Relaxed structures: RbAg3Se2

In RbAg3Se2, one Se atom in 12 was replaced by Cl or Br. All runs used one cell of 36 atoms, in which the atoms and the lattice relaxed.

Cl substituting for Se in RbAg3Se2 (P-3m1), 1 in 12, spin-polarized, relaxed in HSE06:
{"group": "P31m", "cell": {"a": 10.318, "c": 13.182}, "sites": [["Ag", "3c", 0, 0.1554, 0.7266], ["Ag", "3c", 0, 0.1671, 0.2492], ["Ag", "6d", 0.1659, 0.5005, 0.7551], ["Ag", "6d", 0.1665, 0.5007, 0.251], ["Cl", "1a", 0, 0, 0.9074], ["Rb", "3c", 0, 0.6723, 0.4988], ["Rb", "3c", 0, 0.6761, 0.0024], ["Se", "1a", 0, 0, 0.3872], ["Se", "2b", "1/3", "2/3", 0.3894], ["Se", "2b", "1/3", "2/3", 0.8935], ["Se", "3c", 0, 0.3355, 0.1122], ["Se", "3c", 0, 0.3507, 0.6119]]}

Cl substituting for Se in RbAg3Se2 (P-3m1), 1 in 12, spin-polarized, relaxed in PBEsol:
{"group": "P31m", "cell": {"a": 10.005, "c": 12.405}, "sites": [["Ag", "3c", 0, 0.1573, 0.7307], ["Ag", "3c", 0, 0.1675, 0.2465], ["Ag", "6d", 0.1663, 0.5013, 0.2516], ["Ag", "6d", 0.1664, 0.4989, 0.7551], ["Cl", "1a", 0, 0, 0.9168], ["Rb", "3c", 0, 0.6749, 0.4987], ["Rb", "3c", 0, 0.6764, 0.0006], ["Se", "1a", 0, 0, 0.3945], ["Se", "2b", "1/3", "2/3", 0.4008], ["Se", "2b", "1/3", "2/3", 0.9034], ["Se", "3c", 0, 0.3389, 0.1014], ["Se", "3c", 0, 0.3493, 0.6019]]}

Cl substituting for Se in RbAg3Se2 (P-3m1), 1 in 12, spin-polarized, relaxed in r2SCAN:
{"group": "P31m", "cell": {"a": 10.082, "c": 12.853}, "sites": [["Ag", "3c", 0, 0.1568, 0.7313], ["Ag", "3c", 0, 0.1674, 0.2469], ["Ag", "6d", 0.1663, 0.5012, 0.2512], ["Ag", "6d", 0.1663, 0.4987, 0.7547], ["Cl", "1a", 0, 0, 0.9174], ["Rb", "3c", 0, 0.6744, 0.499], ["Rb", "3c", 0, 0.6762, 0.0008], ["Se", "1a", 0, 0, 0.3916], ["Se", "2b", "1/3", "2/3", 0.3968], ["Se", "2b", "1/3", "2/3", 0.8994], ["Se", "3c", 0, 0.3381, 0.1047], ["Se", "3c", 0, 0.3493, 0.6049]]}

Br substituting for Se in RbAg3Se2 (P-3m1), 1 in 12, spin-polarized, relaxed in HSE06:
{"group": "P31m", "cell": {"a": 10.335, "c": 13.226}, "sites": [["Ag", "3c", 0, 0.1552, 0.7235], ["Ag", "3c", 0, 0.1669, 0.2496], ["Ag", "6d", 0.1657, 0.501, 0.7541], ["Ag", "6d", 0.1664, 0.5006, 0.2514], ["Br", "1a", 0, 0, 0.9107], ["Rb", "3c", 0, 0.6646, 0.0056], ["Rb", "3c", 0, 0.6728, 0.499], ["Se", "1a", 0, 0, 0.3872], ["Se", "2b", "1/3", "2/3", 0.3891], ["Se", "2b", "1/3", "2/3", 0.8923], ["Se", "3c", 0, 0.3349, 0.1131], ["Se", "3c", 0, 0.3522, 0.6112]]}

Br substituting for Se in RbAg3Se2 (P-3m1), 1 in 12, spin-polarized, relaxed in PBEsol:
{"group": "P31m", "cell": {"a": 10.019, "c": 12.453}, "sites": [["Ag", "3c", 0, 0.1571, 0.7271], ["Ag", "3c", 0, 0.1668, 0.2483], ["Ag", "6d", 0.1662, 0.4993, 0.7537], ["Ag", "6d", 0.1664, 0.5008, 0.2518], ["Br", "1a", 0, 0, 0.9202], ["Rb", "3c", 0, 0.6664, 0.0045], ["Rb", "3c", 0, 0.6752, 0.4988], ["Se", "1a", 0, 0, 0.3961], ["Se", "2b", "1/3", "2/3", 0.3999], ["Se", "2b", "1/3", "2/3", 0.9015], ["Se", "3c", 0, 0.3364, 0.1029], ["Se", "3c", 0, 0.351, 0.6009]]}

Br substituting for Se in RbAg3Se2 (P-3m1), 1 in 12, spin-polarized, relaxed in r2SCAN:
{"group": "P31m", "cell": {"a": 10.095, "c": 12.928}, "sites": [["Ag", "3c", 0, 0.1567, 0.7264], ["Ag", "3c", 0, 0.1669, 0.249], ["Ag", "6d", 0.1661, 0.4994, 0.7534], ["Ag", "6d", 0.1664, 0.5008, 0.2518], ["Br", "1a", 0, 0, 0.9191], ["Rb", "3c", 0, 0.6659, 0.0045], ["Rb", "3c", 0, 0.6749, 0.4989], ["Se", "1a", 0, 0, 0.3931], ["Se", "2b", "1/3", "2/3", 0.3962], ["Se", "2b", "1/3", "2/3", 0.8975], ["Se", "3c", 0, 0.3358, 0.1068], ["Se", "3c", 0, 0.3519, 0.6041]]}
